Relaxed structures: Cd2As2O7

In Cd2As2O7, every Cd atom was replaced by Mg, Cu or Zn. Each began in the structure of Cd2As2O7, and the atoms and the lattice relaxed within its symmetry.

Cu2As2O7 (C2/m), spin-polarized, unstable to distortion according to a learned potential, relaxed in PBE (VASP):
{"group": "C2/m", "cell": {"a": 7.575, "b": 8.363, "c": 5.038, "beta": 113.19}, "sites": [["As", "4i", 0.1997, 0, 0.906], ["Cu", "4h", 0, 0.3143, 0.5], ["O", "2a", 0, 0, 0], ["O", "4i", 0.1024, 0.5, 0.766], ["O", "8j", 0.2017, 0.1683, 0.7177]]}

Mg2As2O7 (C2/m), held on the lattice of Cd2As2O7, relaxed in PBE (VASP):
{"group": "C2/m", "cell": {"a": 7.117, "b": 9.247, "c": 4.956, "beta": 102.04}, "sites": [["As", "4i", 0.2266, 0, 0.9019], ["Mg", "4h", 0, 0.3172, 0.5], ["O", "2a", 0, 0, 0], ["O", "4i", 0.1113, 0.5, 0.7813], ["O", "8j", 0.232, 0.1551, 0.7086]]}
